Relaxed structures: PbCd4S4Se

Biaxial strain was applied to PbCd4S4Se in the (100) plane. Positive strain is tensile. Indices refer to the conventional cell of the ordered crystal (I-4m2). The atoms and the rest of the lattice relaxed, so that the only stress is the imposed one.

PbCd4S4Se (I-4m2), -3% biaxial strain in the (100) plane, relaxed in LDA (VASP):
{"group": "Imm2", "cell": {"a": 4.057, "b": 4.333, "c": 29.327}, "sites": [["Cd", "2b", 0, 0.5, 0.1973], ["Cd", "2b", 0, 0.5, 0.3915], ["Cd", "2b", 0, 0.5, 0.6056], ["Cd", "2b", 0, 0.5, 0.7995], ["Pb", "2b", 0, 0.5, 0.9988], ["S", "2a", 0, 0, 0.1544], ["S", "2a", 0, 0, 0.3485], ["S", "2a", 0, 0, 0.5629], ["S", "2a", 0, 0, 0.9402], ["Se", "2a", 0, 0, 0.7514]]}

PbCd4S4Se (I-4m2), -1.5% biaxial strain in the (100) plane, relaxed in LDA (VASP):
{"group": "Imm2", "cell": {"a": 4.12, "b": 4.256, "c": 29.78}, "sites": [["Cd", "2a", 0, 0, 0.1982], ["Cd", "2a", 0, 0, 0.3923], ["Cd", "2a", 0, 0, 0.6063], ["Cd", "2a", 0, 0, 0.8003], ["Pb", "2a", 0, 0, 0.9994], ["S", "2b", 0, 0.5, 0.1537], ["S", "2b", 0, 0.5, 0.3477], ["S", "2b", 0, 0.5, 0.5619], ["S", "2b", 0, 0.5, 0.9395], ["Se", "2b", 0, 0.5, 0.7506]]}

PbCd4S4Se (I-4m2), +1.5% biaxial strain in the (100) plane, relaxed in LDA (VASP):
{"group": "Imm2", "cell": {"a": 4.113, "b": 4.245, "c": 30.687}, "sites": [["Cd", "2b", 0, 0.5, 0.1984], ["Cd", "2b", 0, 0.5, 0.3925], ["Cd", "2b", 0, 0.5, 0.6062], ["Cd", "2b", 0, 0.5, 0.8003], ["Pb", "2b", 0, 0.5, 0.9995], ["S", "2a", 0, 0, 0.1535], ["S", "2a", 0, 0, 0.3477], ["S", "2a", 0, 0, 0.5615], ["S", "2a", 0, 0, 0.9398], ["Se", "2a", 0, 0, 0.7506]]}

PbCd4S4Se (I-4m2), +3% biaxial strain in the (100) plane, relaxed in LDA (VASP):
{"group": "Imm2", "cell": {"a": 4.049, "b": 4.308, "c": 31.141}, "sites": [["Cd", "2b", 0, 0.5, 0.1979], ["Cd", "2b", 0, 0.5, 0.3921], ["Cd", "2b", 0, 0.5, 0.6056], ["Cd", "2b", 0, 0.5, 0.7997], ["Pb", "2b", 0, 0.5, 0.9991], ["S", "2a", 0, 0, 0.154], ["S", "2a", 0, 0, 0.3482], ["S", "2a", 0, 0, 0.5618], ["S", "2a", 0, 0, 0.9405], ["Se", "2a", 0, 0, 0.7511]]}

PbCd4S4Se (I-4m2), +3% biaxial strain in the (100) plane, other dimensions held, relaxed in LDA (VASP):
{"group": "Imm2", "cell": {"a": 4.183, "b": 4.308, "c": 31.141}, "sites": [["Cd", "2b", 0, 0.5, 0.1986], ["Cd", "2b", 0, 0.5, 0.3927], ["Cd", "2b", 0, 0.5, 0.6064], ["Cd", "2b", 0, 0.5, 0.8003], ["Pb", "2b", 0, 0.5, 0.9996], ["S", "2a", 0, 0, 0.1534], ["S", "2a", 0, 0, 0.3475], ["S", "2a", 0, 0, 0.5613], ["S", "2a", 0, 0, 0.9397], ["Se", "2a", 0, 0, 0.7505]]}
